Relaxed structures: Si2As2O

In Si2As2O, a fraction x of the Si atoms was replaced by Ge. Every composition used one cell of 10 atoms with 4 of these sites, and the atoms and the lattice relaxed.

SiGe3As4O2 (P1), relaxed in PBEsol (VASP):
10
Lattice="-3.2549 0.0017 5.3296 3.1173 0.0063 5.2458 0.0045 6.132 0.0047" pbc="T T T"
As 1.839 2.201 3.745
Si 2.112 4.583 3.719
Ge -2.178 1.496 3.756
As -1.938 5.159 3.787
O 1.491 5.106 5.161
O -1.525 2.053 5.358
As 1.707 2.083 6.739
Ge 2.046 4.534 6.831
Ge -2.272 1.477 6.911
As -1.946 5.164 6.898

Ge2As2O (Cmc21), relaxed in PBEsol (VASP):
{"group": "Cmc2_1", "cell": {"a": 10.641, "b": 6.388, "c": 6.165}, "sites": [["As", "8b", 0.1422, 0.2122, 0.6566], ["Ge", "8b", 0.1484, 0.1611, 0.2588], ["O", "4a", 0, 0.2673, 0.1619]]}
